Relaxed structures: MgGdIn

One point defect at a time was put into MgGdIn: In vacancy (next to 3 Gd and 6 Mg); Ar interstitial. The perfect cell has 27 atoms. Its lattice was held, and the atoms relaxed.

MgGdIn (P-62m), spin-polarized, relaxed in PBEsol:
{"group": "P-62m", "cell": {"a": 7.499, "c": 4.66}, "sites": [["Gd", "3g", 0, 0.567, 0.5], ["In", "1b", 0, 0, 0.5], ["In", "2c", "1/3", "2/3", 0], ["Mg", "3f", 0, 0.2418, 0]]}

A neutral In vacancy (next to 3 Gd and 6 Mg) in MgGdIn (P-62m), 27-atom cell, spin-polarized, relaxed in PBEsol:
{"group": "R3m", "cell": {"a": 12.989, "c": 13.981}, "sites": [["Gd", "9b", 0.1901, 0.3803, 0.3338], ["Gd", "9b", 0.1912, 0.3825, 0.6664], ["Gd", "9b", 0.1923, 0.3847, 0.9997], ["In", "3a", 0, 0, 0.331], ["In", "3a", 0, 0, 0.6698], ["In", "18c", 0.0006, 0.3339, 0.8333], ["Mg", "9b", 0.0794, 0.1588, 0.1579], ["Mg", "9b", 0.0796, 0.1593, 0.841], ["Mg", "9b", 0.0806, 0.1613, 0.501]]}

A neutral Ar interstitial in MgGdIn (P-62m), 27-atom cell, spin-polarized, relaxed in PBEsol:
28
Lattice="7.4991 0 4.6603 -3.7495 6.4944 4.6603 -3.7495 -6.4944 4.6603" pbc="T T T"
Mg 0.8 1.553 2.309
Ar 1.057 -2.032 4.493
Gd -1.78 -2.825 4.679
Gd 3.163 0.029 4.679
In -0.361 0.424 4.709
Gd -1.827 2.963 4.668
Mg -3.005 5.004 6.655
In -0.081 -4.372 6.979
In -3.87 -2.174 6.984
In 3.653 -2.216 6.979
Mg -1.89 -0.1 7.049
Mg 5.58 -0.017 6.97
Mg 0.858 1.487 7.049
In -3.802 2.133 7.012
In 3.644 2.164 6.984
In -0.12 4.258 7.012
Mg 0.807 -1.599 7.117
In 3.569 -6.382 9.251
Gd 1.984 -3.637 9.317
Gd -1.775 -2.89 9.306
Gd -4.379 -0.02 9.335
Gd 3.217 -0.008 9.306
Gd 2.033 3.681 9.335
In 0.053 -0.292 9.401
Gd -1.422 2.261 9.408
Mg 0.809 -1.602 11.747
Mg -1.933 -0.117 11.656
Mg 0.894 1.515 11.656
